Relaxed structures: Ge3N4

In Ge3N4, every N atom was replaced by P, As or Sb. Each began in the structure of Ge3N4, and the atoms and the lattice relaxed within its symmetry.

Ge3P4 (I-43d), relaxed in PBEsol (GPAW):
{"group": "I-43d", "cell": {"a": 8.205}, "sites": [["Ge", "12a", 0, 0.25, 0.375], ["P", "16c", 0.0154, 0.0154, 0.0154]]}
